Relaxed structures: Mn3Fe2Si3

The amount of Bi in Mn3Fe2Si3 was varied, by putting it in place of one Si atom in cells of 32 and 16 atoms. In each cell the atoms and the lattice relaxed.

Mn3Fe2Si3 (P63/mcm), spin-polarized, relaxed in r2SCAN:
{"group": "P6_3/mcm", "cell": {"a": 6.915, "c": 4.701}, "sites": [["Fe", "4d", "1/3", "2/3", 0], ["Mn", "6g", 0, 0.2383, 0.25], ["Si", "6g", 0, 0.4022, 0.75]]}

Mn3Fe2Si3 (P63/mcm), spin-polarized, relaxed in HSE06:
{"group": "P6_3/mcm", "cell": {"a": 7.07, "c": 4.779}, "sites": [["Fe", "4d", "1/3", "2/3", 0], ["Mn", "6g", 0, 0.2432, 0.25], ["Si", "6g", 0, 0.3983, 0.75]]}

Mn3Fe2Si3 (P63/mcm), spin-polarized, relaxed in HSE12:
{"group": "P6_3/mcm", "cell": {"a": 7.15, "c": 4.815}, "sites": [["Fe", "4d", "1/3", "2/3", 0], ["Mn", "6g", 0, 0.2411, 0.25], ["Si", "6g", 0, 0.4004, 0.75]]}

Bi substituting for Si in Mn3Fe2Si3 (P63/mcm), 8.33% Bi, spin-polarized, relaxed in r2SCAN:
{"group": "Amm2", "cell": {"a": 9.531, "b": 12.202, "c": 7.003}, "sites": [["Bi", "2b", 0.5, 0, 0.6111], ["Fe", "8f", 0.1241, 0.1666, 0.4981], ["Fe", "8f", 0.3705, 0.1755, 0.4949], ["Mn", "2a", 0, 0, 0.2285], ["Mn", "2b", 0.5, 0, 0.2214], ["Mn", "4c", 0.2324, 0, 0.7698], ["Mn", "4d", 0, 0.1217, 0.8759], ["Mn", "4e", 0.5, 0.1304, 0.8993], ["Mn", "8f", 0.2499, 0.1214, 0.1218], ["Si", "2a", 0, 0, 0.5934], ["Si", "4c", 0.2389, 0, 0.3977], ["Si", "4d", 0, 0.2006, 0.1982], ["Si", "4e", 0.5, 0.2016, 0.2071], ["Si", "8f", 0.2472, 0.1989, 0.7977]]}

Bi substituting for Si in Mn3Fe2Si3 (P63/mcm), 8.33% Bi, spin-polarized, relaxed in PBEsol:
{"group": "Amm2", "cell": {"a": 9.346, "b": 11.962, "c": 6.739}, "sites": [["Bi", "2b", 0.5, 0, 0.6117], ["Fe", "8f", 0.1236, 0.1635, 0.4985], ["Fe", "8f", 0.3699, 0.1736, 0.4947], ["Mn", "2a", 0, 0, 0.2003], ["Mn", "2b", 0.5, 0, 0.1933], ["Mn", "4c", 0.2263, 0, 0.8016], ["Mn", "4d", 0, 0.1253, 0.8782], ["Mn", "4e", 0.5, 0.1341, 0.8929], ["Mn", "8f", 0.25, 0.1227, 0.122], ["Si", "2a", 0, 0, 0.6013], ["Si", "4c", 0.2394, 0, 0.3939], ["Si", "4d", 0, 0.2018, 0.1979], ["Si", "4e", 0.5, 0.2016, 0.2047], ["Si", "8f", 0.2472, 0.1998, 0.7985]]}

Bi substituting for Si in Mn3Fe2Si3 (P63/mcm), 16.7% Bi, spin-polarized, relaxed in r2SCAN:
16
Lattice="0 0 4.7767 7.0711 0 0 -3.5355 6.3606 0" pbc="T T T"
Mn 1.356 0 1.194
Bi 4.31 0 1.194
Mn -0.798 1.776 1.194
Si 1.409 2.535 1.194
Si -2.127 3.825 1.194
Mn 2.737 4.585 1.194
Fe 3.465 2.221 2.418
Fe -0.07 4.14 2.418
Si 2.667 0 3.582
Mn 5.887 0 3.582
Mn 0.921 1.704 3.582
Si 5.641 2.468 3.582
Si 2.106 3.892 3.582
Mn 4.456 4.657 3.582
Fe 3.465 2.221 4.747
Fe -0.07 4.14 4.747

Bi substituting for Si in Mn3Fe2Si3 (P63/mcm), 16.7% Bi, spin-polarized, relaxed in PBEsol:
16
Lattice="0 0 4.6764 6.9345 0 0 -3.4673 6.1041 0" pbc="T T T"
Mn 1.27 0 1.169
Bi 4.247 0 1.169
Mn -0.76 1.666 1.169
Si 1.393 2.459 1.169
Si 4.86 3.645 1.169
Mn 2.707 4.438 1.169
Fe 3.404 2.122 2.367
Fe -0.063 3.982 2.367
Si 2.575 0 3.507
Mn 5.854 0 3.507
Mn 0.868 1.612 3.507
Si 5.521 2.396 3.507
Si 2.054 3.708 3.507
Mn 4.335 4.492 3.507
Fe 3.404 2.122 4.647
Fe -0.063 3.982 4.647

Bi substituting for Si in Mn3Fe2Si3 (P63/mcm), 16.7% Bi, spin-polarized, relaxed in HSE06:
16
Lattice="0 0 4.8951 7.1855 0 0 -3.5927 6.539 0" pbc="T T T"
Mn 1.377 0 1.224
Bi 4.372 0 1.224
Mn -0.821 1.853 1.224
Si 1.439 2.583 1.224
Si -2.154 3.956 1.224
Mn 2.772 4.686 1.224
Fe 3.519 2.278 2.474
Fe -0.074 4.261 2.474
Si 2.764 0 3.671
Mn 5.965 0 3.671
Mn 0.943 1.748 3.671
Si 5.719 2.523 3.671
Si 2.126 4.016 3.671
Mn 4.536 4.791 3.671
Fe 3.519 2.278 4.868
Fe -0.074 4.261 4.868

Bi substituting for Si in Mn3Fe2Si3 (P63/mcm), 16.7% Bi, spin-polarized, relaxed in HSE12:
16
Lattice="0 0 4.9917 7.4452 0 0 -3.7226 6.469 0" pbc="T T T"
Mn 1.537 0 1.248
Bi 4.493 0 1.248
Mn -0.759 1.738 1.248
Si 1.514 2.616 1.248
Si -2.208 3.853 1.248
Mn 2.963 4.731 1.248
Fe 3.637 2.285 2.525
Fe -0.085 4.184 2.525
Si 2.929 0 3.744
Mn 6.014 0 3.744
Mn 0.948 1.629 3.744
Si 5.872 2.512 3.744
Si 2.149 3.957 3.744
Mn -2.775 4.84 3.744
Fe 3.637 2.285 4.963
Fe -0.085 4.184 4.963
